Relaxed structures from a DFT study of interstitial Si in Ge (Fd-3m)

They can include metastable forms, forms that only their symmetry keeps from distorting, and reference structures, such as a clean host or a free molecule. Many lattices were held, and may come from another functional.

A supercell with the defect (64 Ge and 1 Si atoms, charge +2), relaxed in r2SCAN:
65
Lattice="0 0 11.3609 0 -11.3609 0 11.3609 0 0" pbc="T T T"
Ge 6.372 -10.673 0.733
Ge 3.566 -7.79 0.733
Ge 0.731 -4.953 0.733
Ge 6.372 -4.954 0.702
Ge 3.567 -2.147 0.704
Ge 9.208 -2.147 0.732
Ge 0.772 -10.713 0.772
Ge 9.167 -7.748 0.774
Ge 4.969 -9.232 2.137
Ge 2.138 -6.382 2.141
Ge 4.97 -3.551 2.139
Ge 10.649 -3.55 2.136
Ge 7.8 -0.72 2.14
Ge 10.651 -9.231 2.196
Ge 7.743 -6.324 2.196
Ge 2.195 -0.775 2.196
Ge 9.208 -10.672 3.567
Ge 3.567 -10.646 3.568
Ge 0.731 -7.79 3.569
Ge 6.372 -7.818 3.567
Ge 3.554 -4.967 3.555
Ge 9.236 -4.954 3.568
Ge 0.702 -2.147 3.567
Ge 6.385 -2.136 3.556
Ge 2.136 -9.231 4.971
Ge 7.804 -9.231 4.971
Ge 4.97 -6.382 4.971
Ge 10.649 -6.387 4.971
Ge 2.137 -3.551 4.971
Ge 7.802 -3.551 4.972
Ge 4.97 -0.72 4.971
Ge 10.651 -0.715 4.971
Ge 0.732 -10.672 6.374
Ge 6.372 -10.645 6.373
Ge 3.567 -7.817 6.375
Ge 9.208 -7.791 6.374
Ge 0.701 -4.954 6.374
Ge 6.386 -4.967 6.388
Ge 3.553 -2.136 6.388
Ge 9.238 -2.147 6.374
Ge 10.651 -9.231 7.746
Ge 2.195 -6.324 7.745
Ge 7.745 -0.775 7.745
Ge 4.97 -9.231 7.806
Ge 7.801 -6.383 7.803
Ge 4.97 -3.551 7.803
Ge 10.651 -3.55 7.807
Ge 2.14 -0.719 7.803
Ge 3.567 -10.672 9.21
Ge 9.168 -10.714 9.169
Ge 6.373 -7.791 9.21
Ge 0.772 -7.749 9.168
Ge 3.566 -4.954 9.238
Ge 9.209 -4.954 9.21
Ge 0.732 -2.147 9.21
Ge 6.373 -2.147 9.237
Ge 2.195 -9.231 10.651
Ge 7.744 -9.232 10.652
Si 10.648 -9.229 10.652
Ge 4.969 -6.387 10.651
Ge 10.651 -6.325 10.652
Ge 2.135 -3.551 10.652
Ge 7.805 -3.55 10.651
Ge 10.65 -0.775 10.652
Ge 4.97 -0.716 10.651

A supercell with the defect (216 Ge and 1 Si atoms, charge +2), relaxed in r2SCAN:
217
Lattice="0 0 17.0413 0 -17.0413 0 17.0413 0 0" pbc="T T T"
Ge 12.042 -16.356 0.734
Ge 6.398 -16.334 0.711
Ge 3.58 -13.467 0.735
Ge 9.222 -13.489 0.712
Ge 0.735 -10.622 0.735
Ge 6.395 -10.644 0.714
Ge 12.044 -10.625 0.701
Ge 3.558 -7.806 0.714
Ge 9.225 -7.805 0.71
Ge 14.909 -7.803 0.712
Ge 0.712 -4.978 0.711
Ge 6.396 -4.976 0.708
Ge 12.064 -4.975 0.714
Ge 3.574 -2.154 0.699
Ge 14.887 -2.158 0.734
Ge 9.226 -2.138 0.713
Ge 0.772 -16.393 0.774
Ge 14.843 -13.424 0.778
Ge 4.985 -14.915 2.138
Ge 10.634 -14.905 2.139
Ge 2.141 -12.058 2.144
Ge 7.808 -12.065 2.136
Ge 4.974 -9.225 2.134
Ge 10.636 -9.216 2.141
Ge 16.325 -9.214 2.139
Ge 2.132 -6.391 2.134
Ge 7.809 -6.388 2.135
Ge 13.486 -6.388 2.136
Ge 4.982 -3.561 2.138
Ge 10.646 -3.553 2.134
Ge 16.334 -3.564 2.137
Ge 7.811 -0.713 2.134
Ge 13.479 -0.72 2.143
Ge 16.33 -14.908 2.204
Ge 13.416 -11.997 2.204
Ge 2.201 -0.781 2.205
Ge 14.888 -16.355 3.578
Ge 3.576 -16.325 3.575
Ge 9.226 -16.336 3.557
Ge 0.735 -13.467 3.58
Ge 6.395 -13.487 3.557
Ge 12.044 -13.5 3.576
Ge 3.562 -10.641 3.561
Ge 9.226 -10.647 3.554
Ge 14.919 -10.625 3.576
Ge 0.715 -7.806 3.557
Ge 6.393 -7.809 3.553
Ge 12.067 -7.806 3.554
Ge 3.554 -4.975 3.552
Ge 9.23 -4.973 3.553
Ge 14.907 -4.975 3.557
Ge 0.703 -2.156 3.574
Ge 6.396 -2.135 3.552
Ge 12.061 -2.141 3.56
Ge 2.137 -14.915 4.986
Ge 7.81 -14.909 4.976
Ge 13.483 -14.905 4.987
Ge 4.974 -12.067 4.976
Ge 10.636 -12.061 4.986
Ge 16.325 -12.062 4.987
Ge 2.132 -9.225 4.976
Ge 7.808 -9.226 4.976
Ge 13.481 -9.215 4.986
Ge 4.972 -6.39 4.974
Ge 10.646 -6.388 4.975
Ge 16.329 -6.39 4.975
Ge 2.138 -3.563 4.984
Ge 7.811 -3.552 4.974
Ge 13.488 -3.553 4.976
Ge 4.984 -0.718 4.984
Ge 10.646 -0.711 4.975
Ge 16.335 -0.716 4.986
Ge 0.712 -16.333 6.397
Ge 6.397 -16.333 6.395
Ge 12.065 -16.336 6.395
Ge 3.558 -13.487 6.395
Ge 9.225 -13.491 6.397
Ge 14.909 -13.489 6.399
Ge 0.715 -10.645 6.395
Ge 6.393 -10.648 6.393
Ge 12.067 -10.647 6.396
Ge 3.555 -7.809 6.392
Ge 9.23 -7.81 6.392
Ge 14.912 -7.805 6.397
Ge 0.712 -4.977 6.394
Ge 6.393 -4.972 6.39
Ge 12.069 -4.973 6.392
Ge 3.555 -2.135 6.394
Ge 9.23 -2.134 6.391
Ge 14.908 -2.138 6.395
Ge 4.974 -14.91 7.811
Ge 10.646 -14.909 7.812
Ge 16.331 -14.91 7.811
Ge 2.133 -12.067 7.811
Ge 7.809 -12.067 7.813
Ge 13.486 -12.066 7.814
Ge 4.972 -9.227 7.811
Ge 10.646 -9.226 7.814
Ge 16.329 -9.226 7.812
Ge 2.133 -6.39 7.811
Ge 7.81 -6.39 7.812
Ge 13.487 -6.389 7.813
Ge 4.973 -3.553 7.812
Ge 10.647 -3.552 7.81
Ge 16.33 -3.555 7.81
Ge 2.133 -0.713 7.811
Ge 7.81 -0.713 7.811
Ge 13.487 -0.713 7.811
Ge 3.559 -16.338 9.224
Ge 9.226 -16.334 9.223
Ge 14.911 -16.334 9.223
Ge 0.712 -13.49 9.223
Ge 6.396 -13.493 9.225
Ge 12.064 -13.487 9.226
Ge 3.554 -10.649 9.226
Ge 9.23 -10.649 9.229
Ge 14.907 -10.645 9.226
Ge 0.712 -7.807 9.224
Ge 6.393 -7.811 9.229
Ge 12.069 -7.809 9.229
Ge 3.555 -4.975 9.227
Ge 9.231 -4.973 9.229
Ge 14.913 -4.976 9.225
Ge 0.716 -2.139 9.224
Ge 6.394 -2.135 9.227
Ge 12.069 -2.134 9.225
Ge 2.138 -14.907 10.636
Ge 7.81 -14.91 10.647
Ge 13.484 -14.915 10.637
Ge 4.982 -12.063 10.64
Ge 10.646 -12.068 10.648
Ge 16.334 -12.064 10.637
Ge 2.138 -9.218 10.638
Ge 7.811 -9.228 10.649
Ge 13.488 -9.226 10.648
Ge 4.973 -6.39 10.648
Ge 10.647 -6.391 10.649
Ge 16.33 -6.391 10.647
Ge 2.133 -3.556 10.646
Ge 7.809 -3.553 10.648
Ge 13.483 -3.562 10.639
Ge 4.975 -0.713 10.646
Ge 10.636 -0.718 10.638
Ge 16.327 -0.718 10.636
Ge 0.737 -16.358 12.042
Ge 12.046 -16.324 12.045
Ge 3.574 -13.502 12.047
Ge 14.887 -13.468 12.043
Ge 0.702 -10.627 12.045
Ge 14.921 -2.154 12.047
Ge 6.397 -16.337 12.062
Ge 9.226 -13.488 12.063
Ge 6.396 -10.649 12.067
Ge 12.062 -10.641 12.061
Ge 3.555 -7.808 12.067
Ge 9.23 -7.81 12.067
Ge 14.908 -7.806 12.064
Ge 0.716 -4.977 12.062
Ge 6.394 -4.975 12.066
Ge 12.069 -4.976 12.067
Ge 3.564 -2.144 12.058
Ge 9.227 -2.135 12.066
Ge 16.332 -14.913 13.418
Ge 2.201 -11.996 13.42
Ge 13.415 -0.782 13.419
Ge 4.986 -14.907 13.484
Ge 10.635 -14.915 13.484
Ge 7.811 -12.067 13.489
Ge 13.478 -12.059 13.482
Ge 4.984 -9.217 13.483
Ge 10.646 -9.226 13.49
Ge 16.335 -9.215 13.485
Ge 2.133 -6.39 13.488
Ge 7.81 -6.391 13.488
Ge 13.487 -6.391 13.489
Ge 4.975 -3.556 13.489
Ge 10.637 -3.563 13.483
Ge 16.327 -3.565 13.483
Ge 2.144 -0.724 13.478
Ge 7.81 -0.714 13.488
Ge 14.846 -16.394 14.849
Ge 0.772 -13.428 14.85
Ge 3.58 -16.357 14.885
Ge 9.224 -16.334 14.909
Ge 6.398 -13.49 14.909
Ge 12.042 -13.468 14.887
Ge 3.576 -10.627 14.918
Ge 9.226 -10.644 14.906
Ge 14.888 -10.623 14.888
Ge 0.712 -7.804 14.909
Ge 6.397 -7.807 14.909
Ge 12.065 -7.806 14.907
Ge 3.559 -4.977 14.905
Ge 9.226 -4.978 14.909
Ge 14.911 -4.978 14.909
Ge 0.736 -2.159 14.884
Ge 12.046 -2.156 14.918
Ge 6.397 -2.139 14.905
Ge 2.204 -14.912 16.331
Ge 7.81 -14.911 16.332
Ge 13.417 -14.909 16.333
Si 16.333 -14.915 16.328
Ge 4.985 -12.063 16.328
Ge 10.634 -12.063 16.337
Ge 16.329 -11.998 16.335
Ge 2.137 -9.215 16.328
Ge 7.81 -9.226 16.334
Ge 13.483 -9.214 16.338
Ge 4.974 -6.391 16.333
Ge 10.646 -6.39 16.333
Ge 16.331 -6.39 16.332
Ge 2.138 -3.565 16.335
Ge 7.81 -3.555 16.332
Ge 13.484 -3.565 16.328
Ge 16.332 -0.783 16.33
Ge 4.986 -0.718 16.336
Ge 10.635 -0.717 16.328

A supercell with the defect (64 Ge and 1 Si atoms, charge +2), relaxed in HSE06 with r2SCAN's correction to the forces for the k-mesh:
65
Lattice="0 0 11.3504 0 -11.3504 0 11.3504 0 0" pbc="T T T"
Ge 6.371 -10.663 0.73
Ge 3.563 -7.784 0.73
Ge 0.731 -4.953 0.73
Ge 6.367 -4.949 0.701
Ge 3.565 -2.146 0.702
Ge 9.203 -2.145 0.729
Ge 0.776 -10.709 0.774
Ge 9.153 -7.736 0.778
Ge 4.965 -9.222 2.134
Ge 2.137 -6.375 2.139
Ge 4.964 -3.546 2.138
Ge 10.64 -3.547 2.133
Ge 7.794 -0.718 2.138
Ge 10.64 -9.221 2.188
Ge 7.732 -6.314 2.199
Ge 2.194 -0.776 2.198
Ge 9.202 -10.662 3.561
Ge 3.565 -10.634 3.565
Ge 0.731 -7.784 3.561
Ge 6.367 -7.812 3.564
Ge 3.552 -4.962 3.551
Ge 9.23 -4.949 3.564
Ge 0.701 -2.147 3.564
Ge 6.381 -2.134 3.551
Ge 2.131 -9.222 4.967
Ge 7.798 -9.222 4.967
Ge 4.964 -6.375 4.968
Ge 10.64 -6.381 4.967
Ge 2.135 -3.546 4.967
Ge 7.794 -3.547 4.968
Ge 4.965 -0.718 4.967
Ge 10.64 -0.712 4.967
Ge 0.73 -10.662 6.369
Ge 6.367 -10.634 6.367
Ge 3.564 -7.812 6.367
Ge 9.202 -7.785 6.369
Ge 6.381 -4.963 6.38
Ge 0.701 -4.949 6.366
Ge 3.551 -2.133 6.381
Ge 9.23 -2.146 6.367
Ge 10.64 -9.222 7.745
Ge 2.194 -6.315 7.737
Ge 7.733 -0.776 7.737
Ge 4.964 -9.221 7.801
Ge 7.793 -6.376 7.795
Ge 4.964 -3.546 7.796
Ge 10.639 -3.546 7.801
Ge 2.136 -0.717 7.796
Ge 3.562 -10.662 9.202
Ge 9.158 -10.709 9.154
Ge 6.371 -7.784 9.201
Ge 0.777 -7.739 9.155
Ge 9.202 -4.953 9.201
Ge 3.565 -4.949 9.23
Ge 0.73 -2.145 9.201
Ge 6.367 -2.146 9.23
Ge 2.186 -9.221 10.643
Ge 7.744 -9.222 10.642
Si 10.636 -9.218 10.645
Ge 4.965 -6.38 10.642
Ge 10.64 -6.325 10.642
Ge 2.131 -3.546 10.643
Ge 7.798 -3.547 10.642
Ge 10.64 -0.769 10.642
Ge 4.964 -0.712 10.642

A supercell with the defect (64 Ge and 1 Si atoms, charge +2), relaxed in PBEsol with r2SCAN's correction to the forces for the k-mesh:
65
Lattice="0 0 11.4023 0 -11.4023 0 11.4023 0 0" pbc="T T T"
Ge 6.4 -10.711 0.732
Ge 3.577 -7.819 0.734
Ge 0.733 -4.976 0.732
Ge 6.396 -4.972 0.704
Ge 3.582 -2.158 0.702
Ge 9.243 -2.152 0.734
Ge 0.781 -10.759 0.782
Ge 9.198 -7.775 0.778
Ge 4.987 -9.263 2.142
Ge 4.988 -3.562 2.149
Ge 10.689 -3.562 2.141
Ge 10.689 -9.264 2.193
Ge 2.145 -6.402 2.15
Ge 7.769 -6.343 2.209
Ge 2.209 -0.783 2.211
Ge 7.828 -0.72 2.15
Ge 3.582 -10.682 3.582
Ge 9.246 -10.71 3.577
Ge 0.733 -7.821 3.577
Ge 6.396 -7.848 3.58
Ge 3.569 -4.985 3.568
Ge 9.275 -4.972 3.58
Ge 0.705 -2.158 3.581
Ge 6.411 -2.143 3.568
Ge 2.139 -9.264 4.99
Ge 7.835 -9.263 4.99
Ge 4.988 -6.404 4.99
Ge 10.689 -6.411 4.99
Ge 2.146 -3.562 4.99
Ge 7.83 -3.563 4.989
Ge 4.987 -0.721 4.99
Ge 10.689 -0.714 4.99
Ge 0.733 -10.71 6.401
Ge 6.395 -10.682 6.395
Ge 3.582 -7.85 6.395
Ge 9.242 -7.818 6.4
Ge 0.705 -4.971 6.395
Ge 6.41 -4.985 6.41
Ge 9.275 -2.158 6.394
Ge 3.567 -2.142 6.411
Ge 4.987 -9.263 7.839
Ge 10.687 -9.263 7.787
Ge 7.828 -6.402 7.833
Ge 2.209 -6.341 7.769
Ge 4.987 -3.562 7.832
Ge 10.689 -3.562 7.839
Ge 7.765 -0.785 7.767
Ge 2.146 -0.72 7.832
Ge 9.194 -10.761 9.194
Ge 3.576 -10.709 9.246
Ge 0.781 -7.77 9.195
Ge 6.401 -7.821 9.244
Ge 9.246 -4.975 9.244
Ge 0.733 -2.152 9.244
Ge 3.582 -4.971 9.274
Ge 6.395 -2.157 9.273
Ge 2.189 -9.262 10.692
Ge 7.783 -9.266 10.69
Si 10.691 -9.269 10.685
Ge 4.987 -6.411 10.692
Ge 10.689 -6.359 10.69
Ge 2.138 -3.562 10.691
Ge 7.835 -3.562 10.691
Ge 10.687 -0.766 10.692
Ge 4.987 -0.714 10.691
